Relaxed structures: TiB

One point defect at a time was put into TiB: B vacancy; H interstitial. The perfect cell has 32 atoms. Its lattice was held, and the atoms relaxed.

A neutral B vacancy in TiB (Pnma), 32-atom cell, relaxed in PBEsol:
31
Lattice="-6.0594 0 -4.5258 6.0594 0 -4.5258 0 -6.0658 -4.5258" pbc="T T T"
B 0.206 -5.308 -10.863
Ti -1.075 -3.79 -9.611
B -2.842 -5.308 -9.531
B -3.209 -3.811 -8.622
Ti -4.998 -5.308 -8.509
Ti 1.134 -5.308 -8.505
B 2.802 -3.658 -8.493
Ti 1.064 -2.246 -8.501
Ti -1.912 -5.308 -7.415
Ti 4.065 -5.308 -7.422
B -0.166 -3.796 -7.252
Ti -1.956 -2.313 -7.332
Ti 4.104 -2.237 -7.332
B 5.882 -3.794 -7.232
B -0.178 -0.755 -7.232
B 0.168 -5.308 -6.335
Ti 1.959 -3.797 -6.25
B -5.872 -2.278 -6.333
B 0.188 -2.271 -6.333
Ti -4.101 -0.753 -6.25
Ti -4.09 -3.792 -6.21
Ti 1.97 -0.757 -6.21
Ti -1.093 -3.758 -5.085
Ti -1.075 -0.759 -5.086
Ti 4.967 -0.791 -5.085
B -2.853 -2.256 -4.969
B 3.207 -2.293 -4.969
B -3.209 -0.739 -4.097
Ti 1.064 -2.303 -3.975
B 2.802 -0.891 -3.967
B -0.166 -0.753 -2.726

A neutral H interstitial in TiB (Pnma), 32-atom cell, relaxed in r2SCAN:
33
Lattice="-6.104 0 -4.556 6.104 0 -4.556 0 -6.0943 -4.556" pbc="T T T"
B 0.148 -5.332 -10.917
Ti -1.078 -3.801 -9.669
B -2.867 -5.332 -9.583
B 3.241 -5.332 -9.526
B -3.221 -3.79 -8.698
B 2.868 -3.806 -8.651
Ti -5.021 -5.332 -8.565
Ti 1.083 -5.332 -8.556
Ti 1.084 -2.277 -8.55
Ti -1.954 -5.332 -7.402
Ti 4.136 -5.332 -7.379
Ti -1.969 -2.292 -7.395
Ti 4.135 -2.278 -7.395
B -0.183 -3.809 -7.292
B 5.92 -3.81 -7.284
B -0.184 -0.76 -7.284
H -3.786 -5.332 -7.172
B 0.181 -5.332 -6.385
B -5.921 -2.284 -6.38
B 0.183 -2.287 -6.38
Ti -4.142 -3.8 -6.263
Ti 1.965 -3.808 -6.282
Ti -4.139 -0.763 -6.282
Ti 1.962 -0.771 -6.263
Ti -1.085 -3.814 -5.116
Ti -1.078 -0.769 -5.113
Ti 5.019 -0.757 -5.116
B -2.868 -2.293 -5.018
B 3.236 -2.278 -5.018
B -3.221 -0.78 -4.142
B 2.868 -0.765 -4.095
Ti 1.084 -2.294 -3.994
B -0.183 -0.762 -2.736

A neutral H interstitial in TiB (Pnma), 32-atom cell, relaxed in PBEsol:
33
Lattice="-6.0594 0 -4.5258 6.0594 0 -4.5258 0 -6.0658 -4.5258" pbc="T T T"
B 0.153 -5.308 -10.845
Ti -1.07 -3.784 -9.603
B -2.845 -5.308 -9.521
B 3.217 -5.308 -9.473
B -3.2 -3.776 -8.631
B 2.847 -3.789 -8.592
Ti -4.988 -5.308 -8.514
Ti 1.074 -5.308 -8.501
Ti 1.074 -2.268 -8.495
Ti -1.939 -5.308 -7.352
Ti 4.105 -5.308 -7.33
Ti -1.956 -2.281 -7.343
Ti 4.104 -2.269 -7.343
B -0.182 -3.791 -7.246
B 5.876 -3.792 -7.239
B -0.184 -0.757 -7.239
H -3.761 -5.308 -7.13
B 0.181 -5.308 -6.339
B -5.877 -2.273 -6.335
B 0.182 -2.276 -6.335
Ti -4.111 -3.778 -6.222
Ti 1.953 -3.789 -6.241
Ti -4.106 -0.76 -6.241
Ti 1.948 -0.771 -6.222
Ti -1.075 -3.795 -5.079
Ti -1.07 -0.765 -5.078
Ti 4.984 -0.754 -5.079
B -2.846 -2.281 -4.985
B 3.213 -2.268 -4.985
B -3.2 -0.774 -4.106
B 2.847 -0.761 -4.066
Ti 1.074 -2.282 -3.969
B -0.182 -0.758 -2.72
